Relaxed structures: Ta2NbSi6

One point defect at a time was put into Ta2NbSi6: Nb vacancy; Si-on-Ta antisite; Nb-on-Ta antisite. The perfect cell has 36 atoms. Its lattice was held, and the atoms relaxed.

A neutral Nb vacancy in Ta2NbSi6 (C222), 36-atom cell, relaxed in PBE (VASP):
{"group": "F222", "cell": {"a": 9.614, "b": 13.2, "c": 16.659}, "sites": [["Nb", "4a", 0, 0, 0], ["Nb", "8i", 0.25, 0.0008, 0.25], ["Si", "8g", 0, 0, 0.1694], ["Si", "8g", 0, 0, 0.332], ["Si", "16k", 0.1167, 0.1605, 0.4613], ["Si", "16k", 0.1188, 0.1648, 0.7902], ["Si", "16k", 0.1194, 0.1666, 0.2903], ["Si", "16k", 0.1306, 0.1676, 0.9612], ["Si", "16k", 0.2449, 0.0015, 0.5771], ["Ta", "16k", 0.1252, 0.1686, 0.6258], ["Ta", "16k", 0.1283, 0.1666, 0.1242]]}

A neutral Si-on-Ta antisite in Ta2NbSi6 (C222), 36-atom cell, relaxed in PBE (VASP):
36
Lattice="-4.8069 0 -6.5999 4.8069 0 -6.5999 -4.8069 -8.3293 0" pbc="T T T"
Si -6.02 -7.675 -11.014
Ta -3.646 -6.277 -10.976
Si -1.306 -4.822 -11
Si -3.602 -3.532 -10.968
Ta -1.266 -2.094 -11.036
Si 1.088 -0.724 -10.995
Si -3.684 -7.599 -8.763
Ta -6.033 -6.256 -8.798
Ta -1.212 -6.238 -8.797
Si -3.546 -4.811 -8.787
Si -1.252 -3.485 -8.786
Ta -3.606 -2.081 -8.797
Si 1.762 -1.757 -8.793
Si -1.148 -0.719 -8.814
Si -4.826 -7.017 -6.581
Si -0.007 -7.034 -6.594
Si -7.25 -5.531 -6.58
Si -2.454 -5.489 -6.594
Nb -4.858 -4.177 -6.597
Si -2.441 -2.867 -6.566
Si 2.293 -2.854 -6.608
Si -0.007 -1.471 -6.618
Si -4.824 -1.363 -6.6
Nb -2.409 -0.042 -6.592
Nb 2.386 -0.047 -6.637
Nb -0.051 -4.198 -6.545
Si -5.987 -7.655 -4.41
Ta -3.656 -6.216 -4.38
Si -1.308 -4.826 -4.392
Si 1.111 -0.646 -4.413
Si -3.692 -3.411 -4.349
Ta -1.263 -2.06 -4.341
Si -3.594 -7.633 -2.194
Si -3.615 -4.784 -2.164
Si -1.203 -3.55 -2.208
Si -0.96 -0.543 -2.192

A neutral Nb-on-Ta antisite in Ta2NbSi6 (C222), 36-atom cell, relaxed in PBE (VASP):
36
Lattice="-4.8069 0 -6.5999 4.8069 0 -6.5999 -4.8069 -8.3293 0" pbc="T T T"
Si -5.953 -7.67 -11.003
Ta -3.605 -6.248 -10.993
Si -1.255 -4.822 -11.003
Si -3.551 -3.506 -11.004
Ta -1.206 -2.081 -10.996
Si 1.148 -0.664 -11.003
Si -3.659 -7.672 -8.795
Ta -6.009 -6.247 -8.807
Ta -1.202 -6.247 -8.807
Si -3.551 -4.823 -8.796
Si -1.253 -3.505 -8.796
Ta -3.605 -2.082 -8.808
Nb 1.202 -2.082 -8.807
Si -1.147 -0.66 -8.796
Nb -2.402 -8.326 -6.596
Si -4.808 -7.005 -6.6
Si 0 -7.005 -6.6
Si -7.209 -5.489 -6.6
Si -2.403 -5.489 -6.6
Nb -4.808 -4.164 -6.6
Nb -0.001 -4.168 -6.596
Si -2.402 -2.84 -6.601
Si 2.399 -2.839 -6.602
Si -4.808 -1.325 -6.601
Si 0.004 -1.326 -6.602
Nb -2.403 -0.001 -6.6
Si -5.956 -7.672 -4.403
Ta -3.606 -6.246 -4.393
Si -1.257 -4.824 -4.403
Si -3.551 -3.501 -4.403
Ta -1.198 -2.083 -4.396
Si 1.147 -0.659 -4.404
Si -3.659 -7.671 -2.196
Si -3.552 -4.822 -2.195
Si -1.256 -3.505 -2.197
Si -1.151 -0.66 -2.196
